Relaxed structures: YF3

In YF3, one Y atom in 8 was replaced by Mn or In. All runs used one cell of 32 atoms, in which the atoms and the lattice relaxed.

YF3 (Pm-3m), relaxed in r2SCAN (VASP):
{"group": "Pm-3m", "cell": {"a": 4.35}, "sites": [["F", "3d", 0, 0, 0.5], ["Y", "1a", 0, 0, 0]]}

Mn substituting for Y in YF3 (Pm-3m), 1 in 8, spin-polarized, relaxed in r2SCAN (VASP):
{"group": "Pm-3m", "cell": {"a": 8.591}, "sites": [["F", "6e", 0, 0, 0.2326], ["F", "6f", 0.2499, 0.5, 0.5], ["F", "12h", 0, 0.2493, 0.5], ["Mn", "1a", 0, 0, 0], ["Y", "1b", 0.5, 0.5, 0.5], ["Y", "3c", 0, 0.5, 0.5], ["Y", "3d", 0, 0, 0.5]]}

Mn substituting for Y in YF3 (Pm-3m), 1 in 8, spin-polarized, relaxed in PBEsol (GPAW):
{"group": "Pm-3m", "cell": {"a": 8.542}, "sites": [["F", "6e", 0, 0, 0.2342], ["F", "6f", 0.2499, 0.5, 0.5], ["F", "12h", 0, 0.2493, 0.5], ["Mn", "1a", 0, 0, 0], ["Y", "1b", 0.5, 0.5, 0.5], ["Y", "3c", 0, 0.5, 0.5], ["Y", "3d", 0, 0, 0.5]]}

Mn substituting for Y in YF3 (Pm-3m), 1 in 8, spin-polarized, relaxed in PBE (CP2K):
{"group": "Pm-3m", "cell": {"a": 8.667}, "sites": [["F", "6e", 0, 0, 0.2334], ["F", "6f", 0.2499, 0.5, 0.5], ["F", "12h", 0, 0.2493, 0.5], ["Mn", "1a", 0, 0, 0], ["Y", "1b", 0.5, 0.5, 0.5], ["Y", "3c", 0, 0.5, 0.5], ["Y", "3d", 0, 0, 0.5]]}

In substituting for Y in YF3 (Pm-3m), 1 in 8, relaxed in r2SCAN (VASP):
{"group": "Pm-3m", "cell": {"a": 8.651}, "sites": [["F", "6e", 0, 0, 0.2436], ["F", "6f", 0.2499, 0.5, 0.5], ["F", "12h", 0, 0.2496, 0.5], ["In", "1a", 0, 0, 0], ["Y", "1b", 0.5, 0.5, 0.5], ["Y", "3c", 0, 0.5, 0.5], ["Y", "3d", 0, 0, 0.5]]}

In substituting for Y in YF3 (Pm-3m), 1 in 8, relaxed in PBEsol (GPAW):
{"group": "Pm-3m", "cell": {"a": 8.599}, "sites": [["F", "6e", 0, 0, 0.2444], ["F", "6f", 0.25, 0.5, 0.5], ["F", "12h", 0, 0.2497, 0.5], ["In", "1a", 0, 0, 0], ["Y", "1b", 0.5, 0.5, 0.5], ["Y", "3c", 0, 0.5, 0.5], ["Y", "3d", 0, 0, 0.5]]}

In substituting for Y in YF3 (Pm-3m), 1 in 8, relaxed in PBE (CP2K):
{"group": "Pm-3m", "cell": {"a": 8.729}, "sites": [["F", "6e", 0, 0, 0.2449], ["F", "6f", 0.2499, 0.5, 0.5], ["F", "12h", 0, 0.2497, 0.5], ["In", "1a", 0, 0, 0], ["Y", "1b", 0.5, 0.5, 0.5], ["Y", "3c", 0, 0.5, 0.5], ["Y", "3d", 0, 0, 0.5]]}
